Relaxed structures: MnFe2

Films of MnFe2 with (001) faces were cut to different thicknesses. Each has the bulk's composition, and bare surfaces. Indices refer to the conventional cell of the ordered crystal (Fmmm). On the cubic axes of the simpler crystal in which Mn and Fe aren't told apart, (001) is of the type {110}. The in-plane lattice was held at the bulk's, and all atoms relaxed.

The (001) surface of MnFe2 (Fmmm), 6.0 Å film, spin-polarized, relaxed in PBEsol (VASP):
3
Lattice="2.3945 0 0 -0.804 2.2555 0 0 0 16.955" pbc="T T F"
Fe 0 0 6.549
Mn 0.795 1.128 8.478
Fe 0 0 10.406

The (001) surface of MnFe2 (Fmmm), 11.9 Å film, spin-polarized, relaxed in PBEsol (VASP):
6
Lattice="2.3945 0 0 -0.804 2.2555 0 0 0 22.9054" pbc="T T F"
Fe 0 0 6.544
Mn 0.795 1.128 8.479
Fe 0 0 10.456
Fe 0.795 1.128 12.45
Mn 0 0 14.427
Fe 0.795 1.128 16.362

The (001) surface of MnFe2 (Fmmm), 17.9 Å film, spin-polarized, relaxed in PBEsol (VASP):
9
Lattice="2.3945 0 0 -0.804 2.2555 0 0 0 28.8558" pbc="T T F"
Fe 0 0 6.548
Mn 0.795 1.128 8.481
Fe 0 0 10.456
Fe 0.795 1.128 12.45
Mn 0 0 14.428
Fe 0.795 1.128 16.406
Fe 0 0 18.4
Mn 0.795 1.128 20.374
Fe 0 0 22.308
